AgGaSnO4 (I-4)

AgGaSnO4 was built from AgAlGeO4 (I-4) by replacing Al by Sc, then replacing Ge by Sn, then replacing Sc by Ga.

How was it computed?
We optimised the atoms and lattice with plane-wave r2SCAN in our DFT code, keeping the symmetry. We then ran the hybrid DD-RSH-CAM+SOC (our DFT code) on the result. For comparison we relaxed it with the hybrid HSE06 (VASP) and PBEsol (our DFT code).

Computing times, on virtual CPUs of a shared AMD EPYC server
Method | k-points | One run
r2SCAN (our DFT code) | 7×7×7 | 60 s on 1 CPU
PBEsol (our DFT code) | 7×7×7 | 43 s on 1 CPU
r2SCAN+D3(BJ) (our DFT code) | 7×7×7 | 33 s on 1 CPU
DD-RSH-CAM+SOC (our DFT code) | 4×4×4 | 4.9 min on 2 CPUs
HSE06 (VASP) | 3×3×3 | not given
RPA@r2SCAN (VASP) | n/a | not given
One run is the wall time to compute the 7-atom cell from scratch, at fixed geometry with those k-points, plus any analysis of its bands, orbitals and charges, which differs between methods. One run of DD-RSH-CAM+SOC (our DFT code) leaves out the run for its permittivity. Semilocal runs correct the energies, forces and stresses of HSE06 (VASP) for a coarse k-mesh, and a single run's time leaves them out. The RPA's time for a cell covers about twenty starts of its program, on the primitive cell and several k-meshes, which count as one run.

DD-RSH-CAM is a range-separated dielectric-dependent hybrid on PBE, with full exact exchange at short range and a share 1/ε∞ at long range. Its range is here the published mean, and isn't fitted. By the cell's electronic permittivity in r2SCAN, 1/ε∞ is 26.3%. The HSE06 k-mesh is coarse, which can put its gap about 0.05 eV off.

Where are the atoms?
The crystal is tetragonal (I-4). Its primitive cell in extended XYZ format, in Å:
7
Lattice="-2.5779 2.5779 4.2929 2.5779 -2.5779 4.2929 2.5779 2.5779 -4.2929" pbc="T T T"
O 1.255 -0.884 3.278
O 1.694 1.323 1.015
O 1.323 3.462 -1.015
O 0.884 1.255 5.308
Ga 0 0 4.293
Sn 2.578 0 2.146
Ag 0 0 0

Ga has 4 O at 1.84 Å; Ag has 4 O at 2.38 Å; Sn has 4 O at 1.95 Å.

What does the calculation predict?
Property | Method and value
Band gap (eV) | r2SCAN gives 0.93, HSE06 gives 2.23, PBEsol gives 0.35, DD-RSH-CAM+SOC gives 3.78
Formation energy (eV/atom) | r2SCAN gives −1.349, HSE06 gives −1.297, PBEsol gives −1.216
Volume per atom (Å³) | r2SCAN gives 16.30, HSE06 gives 16.65, PBEsol gives 16.10
Bulk modulus (GPa) | PBEsol gives 57
Harmonic-mean electron mass (m_e) | r2SCAN gives 0.309, HSE06 gives 0.338, PBEsol gives 0.270
Shear modulus (GPa) | PBEsol gives 14
Debye temperature from elasticity (K) | PBEsol gives 214

In r2SCAN the gap is indirect; the valence edge is mainly Ag d and O p.

What is known of its stability?
At 0 K, r2SCAN finds no imaginary vibration at the zone centre. The RPA's numerical error is about 5 meV per atom in a crystal with a clear gap and 15 in one without, or at times three times that, so it doesn't resolve smaller differences. In RPA@r2SCAN (VASP), at the r2SCAN geometry, this crystal's formation energy from the elements is −1.398 eV/atom.